Relaxed structures: Zr3TiVGe3

In Zr3TiVGe3, one Ge atom in 12 was replaced by As or Sb. All runs used one cell of 32 atoms, in which the atoms and the lattice relaxed.

Zr3TiVGe3 (P-31m), relaxed in r2SCAN:
{"group": "P-31m", "cell": {"a": 7.828, "c": 5.321}, "sites": [["Ge", "6k", 0, 0.3973, 0.2552], ["Ti", "2c", "1/3", "2/3", 0], ["V", "2d", "1/3", "2/3", 0.5], ["Zr", "6k", 0, 0.2523, 0.7488]]}

Zr3TiVGe3 (P-31m), relaxed in PBEsol:
{"group": "P-31m", "cell": {"a": 7.765, "c": 5.264}, "sites": [["Ge", "6k", 0, 0.3988, 0.256], ["Ti", "2c", "1/3", "2/3", 0], ["V", "2d", "1/3", "2/3", 0.5], ["Zr", "6k", 0, 0.2505, 0.7495]]}

Zr3TiVGe3 (P-31m), relaxed in HSE06:
{"group": "P-31m", "cell": {"a": 7.808, "c": 5.3}, "sites": [["Ge", "6k", 0, 0.3971, 0.2539], ["Ti", "2c", "1/3", "2/3", 0], ["V", "2d", "1/3", "2/3", 0.5], ["Zr", "6k", 0, 0.2525, 0.7482]]}

As substituting for Ge in Zr3TiVGe3 (P-31m), 1 in 12, relaxed in r2SCAN:
32
Lattice="7.8325 0 0.0024 -3.9163 6.7704 -0.0012 0.0033 0 10.6378" pbc="T T T"
Ti 3.913 2.251 0
Ti -0.003 4.52 -0.001
Zr 5.829 0 1.343
Zr 0.979 1.713 1.335
Zr 4.895 5.057 1.336
As 3.086 0 1.351
Ge 6.274 2.692 1.359
Ge 2.357 4.079 1.358
V 3.914 2.247 2.66
V -0.002 4.523 2.658
Zr 1.999 0 3.976
Ge 4.741 0 3.993
Zr -0.981 1.708 3.979
Ge 1.557 2.692 3.961
Ge 5.473 4.079 3.962
Zr 2.936 5.062 3.98
Ti 3.919 2.259 5.319
Ti 0.003 4.512 5.317
Ge 3.114 0 6.676
Zr 5.86 0 6.656
Zr 0.99 1.706 6.654
Ge -1.552 2.691 6.678
Ge 2.364 4.08 6.679
Zr -2.926 5.065 6.653
V 3.918 2.257 7.984
V 0.002 4.514 7.983
Zr 1.994 0 9.307
Ge 4.737 0 9.26
Zr -0.981 1.708 9.307
Ge 1.557 2.693 9.279
Ge 5.473 4.078 9.281
Zr 2.935 5.063 9.308

As substituting for Ge in Zr3TiVGe3 (P-31m), 1 in 12, relaxed in PBEsol:
32
Lattice="7.7689 0 0.0019 -3.8844 6.7154 -0.0009 0.0025 0 10.5232" pbc="T T T"
Ti 3.881 2.231 0.001
Ti -0.003 4.485 0
As 3.076 0 1.342
Zr 5.796 0 1.323
Zr 0.967 1.684 1.317
Ge 6.218 2.679 1.348
Ge 2.334 4.036 1.348
Zr 4.852 5.032 1.318
V 3.882 2.227 2.63
V -0.003 4.488 2.629
Zr 1.968 0 3.934
Ge 4.689 0 3.943
Zr -0.966 1.682 3.94
Ge 1.549 2.68 3.914
Ge 5.433 4.035 3.915
Zr 2.918 5.034 3.941
Ti 3.886 2.24 5.261
Ti 0.002 4.475 5.26
Ge 3.099 0 6.609
Zr 5.826 0 6.58
Zr 0.974 1.679 6.579
Ge -1.547 2.679 6.61
Ge 2.338 4.037 6.611
Zr -2.91 5.036 6.579
V 3.885 2.238 7.897
V 0.001 4.477 7.896
Zr 1.963 0 9.214
Ge 4.686 0 9.156
Zr -0.967 1.681 9.21
Ge 1.549 2.681 9.175
Ge 5.433 4.034 9.176
Zr 2.918 5.034 9.211

As substituting for Ge in Zr3TiVGe3 (P-31m), 1 in 12, relaxed in HSE06:
32
Lattice="7.8117 0 0.0026 -3.9059 6.7515 -0.0013 0.0035 0 10.5909" pbc="T T T"
As 3.075 0 1.34
Zr 5.809 0 1.34
Zr 0.977 1.709 1.33
Ge 6.258 2.683 1.348
Ge 2.352 4.069 1.347
Zr 4.883 5.043 1.332
V 3.903 2.238 2.647
V -0.003 4.513 2.646
Ge 1.552 2.684 3.947
Ge 5.458 4.068 3.949
Zr 1.997 0 3.955
Ge 4.73 0 3.98
Zr -0.978 1.703 3.961
Zr 2.928 5.048 3.962
Ti 3.909 2.253 5.296
Ti 0.003 4.498 5.294
Ge 3.105 0 6.64
Zr 5.842 0 6.63
Zr 0.989 1.702 6.626
Ge -1.547 2.682 6.643
Ge 2.359 4.069 6.644
Zr -2.917 5.049 6.625
V 3.908 2.25 7.949
V 0.003 4.502 7.947
Ge 4.727 0 9.228
Ge 1.552 2.684 9.244
Ge 5.458 4.068 9.246
Zr 1.992 0 9.266
Zr -0.979 1.704 9.264
Zr 2.927 5.047 9.266
Ti 3.906 2.245 10.591
Ti 0 4.507 10.59

Sb substituting for Ge in Zr3TiVGe3 (P-31m), 1 in 12, relaxed in r2SCAN:
32
Lattice="7.8432 0 -0.003 -3.9216 6.8293 0.0015 -0.004 0 10.6788" pbc="T T T"
Zr 5.983 0 1.344
Zr 0.951 1.779 1.34
Zr 4.873 5.05 1.338
Sb 3.142 0 1.359
Ge 6.273 2.714 1.363
Ge 2.351 4.115 1.364
V 3.933 2.314 2.688
V 0.012 4.515 2.689
Zr 1.94 0 4.046
Ge 4.729 0 3.997
Zr 6.837 1.74 3.999
Ge 1.553 2.704 3.984
Ge -2.369 4.126 3.985
Zr 2.916 5.089 4
Ti 3.919 2.277 5.342
Ti -0.003 4.553 5.343
Ge 3.118 0 6.699
Zr 5.876 0 6.679
Zr 0.994 1.734 6.68
Ge 6.284 2.708 6.699
Ge 2.363 4.121 6.7
Zr -2.928 5.095 6.681
V 3.92 2.276 8.006
V -0.002 4.554 8.008
Zr 1.944 0 9.293
Ge 4.723 0 9.3
Zr 6.837 1.736 9.332
Ge 1.552 2.704 9.306
Ge -2.369 4.126 9.308
Zr 2.916 5.093 9.333
Ti 3.93 2.319 10.65
Ti 0.008 4.51 10.652

Sb substituting for Ge in Zr3TiVGe3 (P-31m), 1 in 12, relaxed in PBEsol:
32
Lattice="7.7803 0 -0.0019 -3.8902 6.7727 0.001 -0.0026 0 10.5636" pbc="T T T"
Sb 3.128 0 1.346
Zr 5.948 0 1.33
Zr 0.937 1.749 1.32
Zr 4.827 5.023 1.319
Ge 6.217 2.702 1.355
Ge 2.327 4.07 1.356
V 3.903 2.297 2.66
V 0.012 4.476 2.661
Ge 1.546 2.691 3.935
Ge -2.344 4.082 3.936
Zr 1.913 0 4.003
Ge 4.681 0 3.955
Zr 6.791 1.713 3.961
Zr 2.9 5.059 3.962
Ti 3.888 2.259 5.285
Ti -0.002 4.514 5.286
Ge 3.106 0 6.631
Zr 5.845 0 6.607
Zr 0.98 1.706 6.603
Ge 6.229 2.696 6.633
Ge 2.339 4.077 6.634
Zr -2.91 5.067 6.604
V 3.889 2.257 7.919
V -0.001 4.516 7.92
Zr 1.914 0 9.196
Ge 4.674 0 9.197
Zr 6.79 1.71 9.237
Ge 1.546 2.691 9.199
Ge -2.344 4.082 9.2
Zr 2.899 5.063 9.238
Ti 3.899 2.301 10.536
Ti 0.009 4.472 10.537

Sb substituting for Ge in Zr3TiVGe3 (P-31m), 1 in 12, relaxed in HSE06:
32
Lattice="7.8197 0 -0.0061 -3.9099 6.8118 0.003 -0.0083 0 10.6327" pbc="T T T"
Zr 5.96 0 1.332
Zr 0.952 1.779 1.338
Ge 6.256 2.703 1.347
Ge 2.346 4.109 1.35
Zr 4.862 5.033 1.335
Sb 3.129 0 1.35
V 3.919 2.302 2.674
V 0.009 4.51 2.677
Zr 1.929 0 4.027
Ge 4.712 0 3.978
Zr 6.812 1.738 3.975
Ge 1.545 2.694 3.974
Ge -2.365 4.118 3.977
Zr 2.902 5.074 3.978
Ti 3.905 2.27 5.316
Ti -0.005 4.542 5.319
Zr 5.856 0 6.647
Ge 3.104 0 6.665
Zr 0.989 1.733 6.654
Ge 6.264 2.699 6.66
Ge 2.354 4.112 6.664
Zr -2.921 5.079 6.657
V 3.905 2.271 7.972
V -0.005 4.541 7.975
Zr 1.938 0 9.253
Ge 4.708 0 9.263
Zr 6.813 1.734 9.286
Ge 1.544 2.695 9.273
Ge -2.365 4.117 9.276
Zr 2.903 5.078 9.289
Ti 3.915 2.313 10.603
Ti 0.005 4.499 10.606
